Relaxed structures: SrTiH4

Hydrostatic pressure was applied to SrTiH4. The atoms and the lattice relaxed at each pressure.

SrTiH4 (R-3m), relaxed in vdW-DF3-opt2 (Quantum ESPRESSO):
{"group": "R-3m", "cell": {"a": 3.494, "c": 17.905}, "sites": [["H", "6c", 0, 0, 0.1039], ["H", "6c", 0, 0, 0.3574], ["Sr", "3b", 0, 0, 0.5], ["Ti", "3a", 0, 0, 0]]}

SrTiH4 (R-3m), relaxed in WC (Quantum ESPRESSO):
{"group": "R-3m", "cell": {"a": 3.472, "c": 17.86}, "sites": [["H", "6c", 0, 0, 0.1034], ["H", "6c", 0, 0, 0.3572], ["Sr", "3b", 0, 0, 0.5], ["Ti", "3a", 0, 0, 0]]}

SrTiH4 (R-3m), relaxed in r2SCAN+SOC (our DFT code):
{"group": "R-3m", "cell": {"a": 3.517, "c": 17.97}, "sites": [["H", "6c", 0, 0, 0.1038], ["H", "6c", 0, 0, 0.3574], ["Sr", "3b", 0, 0, 0.5], ["Ti", "3a", 0, 0, 0]]}

SrTiH4 (R-3m), relaxed in HSE06 (our DFT code):
{"group": "R-3m", "cell": {"a": 3.496, "c": 17.932}, "sites": [["H", "6c", 0, 0, 0.1036], ["H", "6c", 0, 0, 0.3585], ["Sr", "3b", 0, 0, 0.5], ["Ti", "3a", 0, 0, 0]]}

SrTiH4 (R-3m), at 2 GPa, relaxed in r2SCAN (our DFT code):
{"group": "R-3m", "cell": {"a": 3.48, "c": 17.866}, "sites": [["H", "6c", 0, 0, 0.1037], ["H", "6c", 0, 0, 0.3579], ["Sr", "3b", 0, 0, 0.5], ["Ti", "3a", 0, 0, 0]]}

SrTiH4 (R-3m), at 2 GPa, relaxed in PBEsol (our DFT code):
{"group": "R-3m", "cell": {"a": 3.437, "c": 17.764}, "sites": [["H", "6c", 0, 0, 0.1033], ["H", "6c", 0, 0, 0.3578], ["Sr", "3b", 0, 0, 0.5], ["Ti", "3a", 0, 0, 0]]}

SrTiH4 (R-3m), at 2 GPa, relaxed in vdW-DF3-opt2 (Quantum ESPRESSO):
{"group": "R-3m", "cell": {"a": 3.458, "c": 17.8}, "sites": [["H", "6c", 0, 0, 0.1038], ["H", "6c", 0, 0, 0.358], ["Sr", "3b", 0, 0, 0.5], ["Ti", "3a", 0, 0, 0]]}

SrTiH4 (R-3m), at 2 GPa, relaxed in WC (Quantum ESPRESSO):
{"group": "R-3m", "cell": {"a": 3.437, "c": 17.76}, "sites": [["H", "6c", 0, 0, 0.1033], ["H", "6c", 0, 0, 0.3578], ["Sr", "3b", 0, 0, 0.5], ["Ti", "3a", 0, 0, 0]]}

SrTiH4 (R-3m), at 2 GPa, relaxed in r2SCAN+SOC (our DFT code):
{"group": "R-3m", "cell": {"a": 3.48, "c": 17.862}, "sites": [["H", "6c", 0, 0, 0.1037], ["H", "6c", 0, 0, 0.3579], ["Sr", "3b", 0, 0, 0.5], ["Ti", "3a", 0, 0, 0]]}

SrTiH4 (R-3m), at 2 GPa, relaxed in HSE06 (our DFT code):
{"group": "R-3m", "cell": {"a": 3.46, "c": 17.828}, "sites": [["H", "6c", 0, 0, 0.1034], ["H", "6c", 0, 0, 0.359], ["Sr", "3b", 0, 0, 0.5], ["Ti", "3a", 0, 0, 0]]}

SrTiH4 (R-3m), at 4 GPa, relaxed in r2SCAN (our DFT code):
{"group": "R-3m", "cell": {"a": 3.446, "c": 17.772}, "sites": [["H", "6c", 0, 0, 0.1035], ["H", "6c", 0, 0, 0.3584], ["Sr", "3b", 0, 0, 0.5], ["Ti", "3a", 0, 0, 0]]}

SrTiH4 (R-3m), at 4 GPa, relaxed in PBEsol (our DFT code):
{"group": "R-3m", "cell": {"a": 3.405, "c": 17.676}, "sites": [["H", "6c", 0, 0, 0.1031], ["H", "6c", 0, 0, 0.3584], ["Sr", "3b", 0, 0, 0.5], ["Ti", "3a", 0, 0, 0]]}

SrTiH4 (R-3m), at 4 GPa, relaxed in vdW-DF3-opt2 (Quantum ESPRESSO):
{"group": "R-3m", "cell": {"a": 3.425, "c": 17.708}, "sites": [["H", "6c", 0, 0, 0.1036], ["H", "6c", 0, 0, 0.3585], ["Sr", "3b", 0, 0, 0.5], ["Ti", "3a", 0, 0, 0]]}

SrTiH4 (R-3m), at 4 GPa, relaxed in WC (Quantum ESPRESSO):
{"group": "R-3m", "cell": {"a": 3.405, "c": 17.673}, "sites": [["H", "6c", 0, 0, 0.1031], ["H", "6c", 0, 0, 0.3584], ["Sr", "3b", 0, 0, 0.5], ["Ti", "3a", 0, 0, 0]]}

SrTiH4 (R-3m), at 4 GPa, relaxed in r2SCAN+SOC (our DFT code):
{"group": "R-3m", "cell": {"a": 3.446, "c": 17.767}, "sites": [["H", "6c", 0, 0, 0.1035], ["H", "6c", 0, 0, 0.3583], ["Sr", "3b", 0, 0, 0.5], ["Ti", "3a", 0, 0, 0]]}

SrTiH4 (R-3m), at 4 GPa, relaxed in HSE06 (our DFT code):
{"group": "R-3m", "cell": {"a": 3.428, "c": 17.733}, "sites": [["H", "6c", 0, 0, 0.1033], ["H", "6c", 0, 0, 0.3594], ["Sr", "3b", 0, 0, 0.5], ["Ti", "3a", 0, 0, 0]]}

SrTiH4 (R-3m), at 6 GPa, relaxed in r2SCAN (our DFT code):
{"group": "R-3m", "cell": {"a": 3.415, "c": 17.687}, "sites": [["H", "6c", 0, 0, 0.1033], ["H", "6c", 0, 0, 0.3588], ["Sr", "3b", 0, 0, 0.5], ["Ti", "3a", 0, 0, 0]]}

SrTiH4 (R-3m), at 6 GPa, relaxed in PBEsol (our DFT code):
{"group": "R-3m", "cell": {"a": 3.375, "c": 17.599}, "sites": [["H", "6c", 0, 0, 0.1029], ["H", "6c", 0, 0, 0.359], ["Sr", "3b", 0, 0, 0.5], ["Ti", "3a", 0, 0, 0]]}

SrTiH4 (R-3m), at 6 GPa, relaxed in vdW-DF3-opt2 (Quantum ESPRESSO):
{"group": "R-3m", "cell": {"a": 3.395, "c": 17.625}, "sites": [["H", "6c", 0, 0, 0.1035], ["H", "6c", 0, 0, 0.359], ["Sr", "3b", 0, 0, 0.5], ["Ti", "3a", 0, 0, 0]]}

SrTiH4 (R-3m), at 6 GPa, relaxed in WC (Quantum ESPRESSO):
{"group": "R-3m", "cell": {"a": 3.375, "c": 17.595}, "sites": [["H", "6c", 0, 0, 0.103], ["H", "6c", 0, 0, 0.3589], ["Sr", "3b", 0, 0, 0.5], ["Ti", "3a", 0, 0, 0]]}

SrTiH4 (R-3m), at 6 GPa, relaxed in r2SCAN+SOC (our DFT code):
{"group": "R-3m", "cell": {"a": 3.416, "c": 17.682}, "sites": [["H", "6c", 0, 0, 0.1034], ["H", "6c", 0, 0, 0.3587], ["Sr", "3b", 0, 0, 0.5], ["Ti", "3a", 0, 0, 0]]}

SrTiH4 (R-3m), at 6 GPa, relaxed in HSE06 (our DFT code):
{"group": "R-3m", "cell": {"a": 3.398, "c": 17.651}, "sites": [["H", "6c", 0, 0, 0.1032], ["H", "6c", 0, 0, 0.3598], ["Sr", "3b", 0, 0, 0.5], ["Ti", "3a", 0, 0, 0]]}

SrTiH4 (R-3m), at 8 GPa, relaxed in r2SCAN (our DFT code):
{"group": "R-3m", "cell": {"a": 3.387, "c": 17.61}, "sites": [["H", "6c", 0, 0, 0.1032], ["H", "6c", 0, 0, 0.3592], ["Sr", "3b", 0, 0, 0.5], ["Ti", "3a", 0, 0, 0]]}

SrTiH4 (R-3m), at 8 GPa, relaxed in PBEsol (our DFT code):
{"group": "R-3m", "cell": {"a": 3.346, "c": 17.53}, "sites": [["H", "6c", 0, 0, 0.1028], ["H", "6c", 0, 0, 0.3595], ["Sr", "3b", 0, 0, 0.5], ["Ti", "3a", 0, 0, 0]]}

SrTiH4 (R-3m), at 8 GPa, relaxed in vdW-DF3-opt2 (Quantum ESPRESSO):
{"group": "R-3m", "cell": {"a": 3.366, "c": 17.551}, "sites": [["H", "6c", 0, 0, 0.1033], ["H", "6c", 0, 0, 0.3594], ["Sr", "3b", 0, 0, 0.5], ["Ti", "3a", 0, 0, 0]]}

SrTiH4 (R-3m), at 8 GPa, relaxed in WC (Quantum ESPRESSO):
{"group": "R-3m", "cell": {"a": 3.347, "c": 17.526}, "sites": [["H", "6c", 0, 0, 0.1028], ["H", "6c", 0, 0, 0.3594], ["Sr", "3b", 0, 0, 0.5], ["Ti", "3a", 0, 0, 0]]}

SrTiH4 (R-3m), at 8 GPa, relaxed in r2SCAN+SOC (our DFT code):
{"group": "R-3m", "cell": {"a": 3.387, "c": 17.605}, "sites": [["H", "6c", 0, 0, 0.1032], ["H", "6c", 0, 0, 0.3591], ["Sr", "3b", 0, 0, 0.5], ["Ti", "3a", 0, 0, 0]]}

SrTiH4 (R-3m), at 8 GPa, relaxed in HSE06 (our DFT code):
{"group": "R-3m", "cell": {"a": 3.371, "c": 17.577}, "sites": [["H", "6c", 0, 0, 0.103], ["H", "6c", 0, 0, 0.3602], ["Sr", "3b", 0, 0, 0.5], ["Ti", "3a", 0, 0, 0]]}
